Relaxed structures: MgGeAs2

In MgGeAs2, one Ge atom in 8 was replaced by B, V or Fe. All runs used one cell of 32 atoms, in which the atoms and the lattice relaxed.

B substituting for Ge in MgGeAs2 (I-42d), 1 in 8, relaxed in r2SCAN (VASP):
{"group": "I-4", "cell": {"a": 8.394, "c": 21.684}, "sites": [["As", "8g", 0.0093, 0.7108, 0.6967], ["As", "8g", 0.0103, 0.242, 0.9384], ["As", "8g", 0.0115, 0.7405, 0.1879], ["As", "8g", 0.0162, 0.2323, 0.4328], ["B", "2d", 0, 0.5, 0.75], ["Ge", "2a", 0, 0, 0], ["Ge", "2b", 0, 0, 0.5], ["Ge", "2c", 0, 0.5, 0.25], ["Ge", "8g", 0.2407, 0.7412, 0.6295], ["Mg", "4e", 0, 0, 0.2545], ["Mg", "4f", 0, 0.5, 0.0058], ["Mg", "8g", 0.2425, 0.2524, 0.6282]]}

B substituting for Ge in MgGeAs2 (I-42d), 1 in 8, relaxed in PBEsol (GPAW):
{"group": "I-4", "cell": {"a": 8.425, "c": 21.492}, "sites": [["As", "8g", 0.0092, 0.7093, 0.6974], ["As", "8g", 0.0098, 0.2429, 0.9387], ["As", "8g", 0.0115, 0.7413, 0.188], ["As", "8g", 0.0169, 0.2315, 0.4321], ["B", "2d", 0, 0.5, 0.75], ["Ge", "2a", 0, 0, 0], ["Ge", "2b", 0, 0, 0.5], ["Ge", "2c", 0, 0.5, 0.25], ["Ge", "8g", 0.2399, 0.2598, 0.8701], ["Mg", "4e", 0, 0, 0.2558], ["Mg", "4f", 0, 0.5, 0.0071], ["Mg", "8g", 0.242, 0.2526, 0.6284]]}

V substituting for Ge in MgGeAs2 (I-42d), 1 in 8, spin-polarized, relaxed in r2SCAN (VASP):
{"group": "I-4", "cell": {"a": 8.408, "c": 22.281}, "sites": [["As", "8g", 0.0078, 0.2403, 0.4384], ["As", "8g", 0.0093, 0.7384, 0.1881], ["As", "8g", 0.012, 0.2361, 0.9366], ["As", "8g", 0.0231, 0.7313, 0.6881], ["Ge", "2a", 0, 0, 0], ["Ge", "2b", 0, 0, 0.5], ["Ge", "2c", 0, 0.5, 0.25], ["Ge", "8g", 0.2444, 0.7462, 0.1237], ["Mg", "4e", 0, 0, 0.2521], ["Mg", "4f", 0, 0.5, 0.502], ["Mg", "8g", 0.2445, 0.2503, 0.6273], ["V", "2d", 0, 0.5, 0.75]]}

V substituting for Ge in MgGeAs2 (I-42d), 1 in 8, spin-polarized, relaxed in PBEsol (GPAW):
{"group": "I-4", "cell": {"a": 8.431, "c": 22.121}, "sites": [["As", "8g", 0.0045, 0.2402, 0.4381], ["As", "8g", 0.0082, 0.7385, 0.1881], ["As", "8g", 0.0119, 0.2361, 0.9364], ["As", "8g", 0.028, 0.7298, 0.6897], ["Ge", "2a", 0, 0, 0], ["Ge", "2b", 0, 0, 0.5], ["Ge", "2c", 0, 0.5, 0.25], ["Ge", "8g", 0.2427, 0.7448, 0.1233], ["Mg", "4e", 0, 0, 0.2522], ["Mg", "4f", 0, 0.5, 0.5019], ["Mg", "8g", 0.2406, 0.2523, 0.6291], ["V", "2d", 0, 0.5, 0.75]]}
